Relaxed structures: Cd2SSe

Biaxial strain was applied to Cd2SSe in the (001) plane. Positive strain is tensile. The atoms and the rest of the lattice relaxed, so that the only stress is the imposed one.

Cd2SSe (I212121), -2% biaxial strain in the (001) plane, relaxed in r2SCAN (VASP):
{"group": "I2_12_12_1", "cell": {"a": 5.89, "b": 5.891, "c": 24.713}, "sites": [["Cd", "4a", 0.2305, 0.5, 0.25], ["Cd", "4b", 0.25, 0.4917, 0.5], ["Cd", "8d", 0.2444, 0.0139, 0.625], ["S", "4c", 0, 0.25, 0.3134], ["S", "4c", 0, 0.25, 0.5616], ["Se", "4c", 0, 0.25, 0.0635], ["Se", "4c", 0, 0.25, 0.8115]]}

Cd2SSe (I212121), -2% biaxial strain in the (001) plane, relaxed in PBEsol (VASP):
{"group": "I2_12_12_1", "cell": {"a": 5.843, "b": 5.843, "c": 24.499}, "sites": [["Cd", "4a", 0.2296, 0.5, 0.25], ["Cd", "4b", 0.25, 0.4917, 0.5], ["Cd", "8d", 0.2439, 0.0142, 0.6251], ["S", "4c", 0, 0.25, 0.3135], ["S", "4c", 0, 0.25, 0.5615], ["Se", "4c", 0, 0.25, 0.0636], ["Se", "4c", 0, 0.25, 0.8113]]}

Cd2SSe (I212121), -1% biaxial strain in the (001) plane, relaxed in r2SCAN (VASP):
{"group": "I2_12_12_1", "cell": {"a": 5.95, "b": 5.951, "c": 24.369}, "sites": [["Cd", "4a", 0.2308, 0.5, 0.25], ["Cd", "4b", 0.25, 0.4919, 0.5], ["Cd", "8d", 0.2445, 0.0137, 0.625], ["S", "4c", 0, 0.25, 0.3134], ["S", "4c", 0, 0.25, 0.5616], ["Se", "4c", 0, 0.25, 0.0636], ["Se", "4c", 0, 0.25, 0.8115]]}

Cd2SSe (I212121), -1% biaxial strain in the (001) plane, relaxed in PBEsol (VASP):
{"group": "I2_12_12_1", "cell": {"a": 5.902, "b": 5.903, "c": 24.16}, "sites": [["Cd", "4a", 0.23, 0.5, 0.25], ["Cd", "4b", 0.25, 0.4917, 0.5], ["Cd", "8d", 0.2442, 0.014, 0.6251], ["S", "4c", 0, 0.25, 0.3135], ["S", "4c", 0, 0.25, 0.5615], ["Se", "4c", 0, 0.25, 0.0636], ["Se", "4c", 0, 0.25, 0.8114]]}

Cd2SSe (I212121), +1% biaxial strain in the (001) plane, relaxed in r2SCAN (VASP):
{"group": "I2_12_12_1", "cell": {"a": 6.071, "b": 6.071, "c": 23.656}, "sites": [["Cd", "4a", 0.2312, 0, 0.75], ["Cd", "4b", 0.25, 0.0079, 0.5], ["Cd", "8d", 0.2446, 0.4867, 0.3749], ["S", "4c", 0, 0.25, 0.4385], ["S", "4c", 0, 0.25, 0.6865], ["Se", "4c", 0, 0.25, 0.1886], ["Se", "4c", 0, 0.25, 0.9364]]}

Cd2SSe (I212121), +1% biaxial strain in the (001) plane, relaxed in PBEsol (VASP):
{"group": "I2_12_12_1", "cell": {"a": 6.021, "b": 6.022, "c": 23.457}, "sites": [["Cd", "4a", 0.2304, 0, 0.75], ["Cd", "4b", 0.25, 0.008, 0.5], ["Cd", "8d", 0.2442, 0.4864, 0.3749], ["S", "4c", 0, 0.25, 0.4385], ["S", "4c", 0, 0.25, 0.6864], ["Se", "4c", 0, 0.25, 0.1887], ["Se", "4c", 0, 0.25, 0.9363]]}

Cd2SSe (I212121), +2% biaxial strain in the (001) plane, relaxed in r2SCAN (VASP):
{"group": "I2_12_12_1", "cell": {"a": 6.131, "b": 6.132, "c": 23.286}, "sites": [["Cd", "4a", 0.2313, 0.5, 0.25], ["Cd", "4b", 0.25, 0.4921, 0.5], ["Cd", "8d", 0.2446, 0.0131, 0.6251], ["S", "4c", 0, 0.25, 0.3135], ["S", "4c", 0, 0.25, 0.5615], ["Se", "4c", 0, 0.25, 0.0636], ["Se", "4c", 0, 0.25, 0.8113]]}

Cd2SSe (I212121), +2% biaxial strain in the (001) plane, relaxed in PBEsol (VASP):
{"group": "I2_12_12_1", "cell": {"a": 6.081, "b": 6.082, "c": 23.093}, "sites": [["Cd", "4a", 0.2306, 0.5, 0.25], ["Cd", "4b", 0.25, 0.4921, 0.5], ["Cd", "8d", 0.2443, 0.0135, 0.6251], ["S", "4c", 0, 0.25, 0.3136], ["S", "4c", 0, 0.25, 0.5614], ["Se", "4c", 0, 0.25, 0.0638], ["Se", "4c", 0, 0.25, 0.8112]]}

Cd2SSe (I212121), +2% biaxial strain in the (001) plane, other dimensions held, relaxed in r2SCAN (VASP):
{"group": "I2_12_12_1", "cell": {"a": 6.131, "b": 6.132, "c": 24.017}, "sites": [["Cd", "4a", 0.2323, 0.5, 0.25], ["Cd", "4b", 0.25, 0.4915, 0.5], ["Cd", "8d", 0.2454, 0.013, 0.625], ["S", "4c", 0, 0.25, 0.3133], ["S", "4c", 0, 0.25, 0.5617], ["Se", "4c", 0, 0.25, 0.0634], ["Se", "4c", 0, 0.25, 0.8116]]}

Cd2SSe (I212121), +2% biaxial strain in the (001) plane, other dimensions held, relaxed in PBEsol (VASP):
{"group": "I2_12_12_1", "cell": {"a": 6.081, "b": 6.082, "c": 23.813}, "sites": [["Cd", "4a", 0.2315, 0.5, 0.25], ["Cd", "4b", 0.25, 0.4914, 0.5], ["Cd", "8d", 0.245, 0.0134, 0.6251], ["S", "4c", 0, 0.25, 0.3134], ["S", "4c", 0, 0.25, 0.5617], ["Se", "4c", 0, 0.25, 0.0635], ["Se", "4c", 0, 0.25, 0.8115]]}
